Computed properties of SnGe3Te4 (Amm2)

This crystal was built from PbTe (I4/mmm) by replacing Pb by Ge, then replacing 25% of the Ge by Sn in an ordered pattern.

How was it computed?
Structure relaxed by r2SCAN+rVV10 in our DFT code. Also run on that structure: the hybrid HSE06 (our DFT code) and the hybrid HISS (our DFT code). Relaxed separately: rVV10 (our DFT code).

Computing times, on virtual CPUs of a shared AMD EPYC server
Method | k-points | One run
r2SCAN+rVV10 (our DFT code) | 6×6×6 | 1.7 min on 1 CPU
rVV10 (our DFT code) | 6×6×6 | 73 s on 1 CPU
mBEEF (VASP) | 6×6×6 | not given
revTPSS (VASP) | 6×6×6 | not given
HISS (our DFT code) | 5×5×5 | 2.5 min on 4 CPUs
HSE06 (our DFT code) | 5×5×5 | 90 s on 4 CPUs
One run is the wall time to compute the 8-atom cell from scratch, at fixed geometry with those k-points, plus any analysis of its bands, orbitals and charges, which differs between methods.

HSE06 tends to make a metal's bands too wide and its moments too large, so a GGA is often nearer to measurement. HISS tends to make a metal's bands too wide and its moments too large, so a GGA is often nearer to measurement. HISS is a doubly range-separated hybrid on PBE, with exact exchange only at middle range. The density of states is a broadened average over interpolated bands, and can be 20% or more from the value at the Fermi level itself.

Where are the atoms?
The crystal is orthorhombic (Amm2). Its primitive cell in POSCAR format:
SnGe3Te4
1.0
4.28 4.28 0
4.2713 -4.2713 0
2.14 2.14 -6.2193
Te Sn Ge
4 1 3
Direct
0.3571 0 0.2857
0.8611 0.5 0.2778
0.1515 0.5 0.6971
0.6403 0 0.7193
0.1144 0 0.7712
0.641 0.5 0.7181
0.3716 0.5 0.2569
0.863 0 0.274

What does the calculation predict?
Property | Method and value
Formation energy (eV/atom) | r2SCAN+rVV10 gives −0.008, rVV10 gives −0.076
Volume per atom (Å³) | r2SCAN+rVV10 gives 28.42, rVV10 gives 30.62
Density of states within 0.4 eV of E_F (states/eV per atom) | r2SCAN+rVV10 gives 0.25, HSE06 gives 0.18, rVV10 gives 0.24, HISS gives 0.16

It has no band gap in r2SCAN+rVV10, and the states at the Fermi level are mainly Te p and Ge p. It has none in HISS or HSE06 either. Local-orbital vdW-DF in the program SIESTA disagrees on the volume per atom, giving 34.99 Å³.

What is known of its stability?
The polar vibrations of monochalcogenides of Ge, Sn or Pb are sensitive to the pseudopotential, the basis and, with a narrow gap or none, the k-mesh. Under one functional, two programs can differ on them by tens of cm⁻¹, and even on whether the cell is stable, so a difference between methods needn't come from the functional. At 0 K, rVV10 finds it unstable, with imaginary vibration at the zone centre (down to 87i cm⁻¹).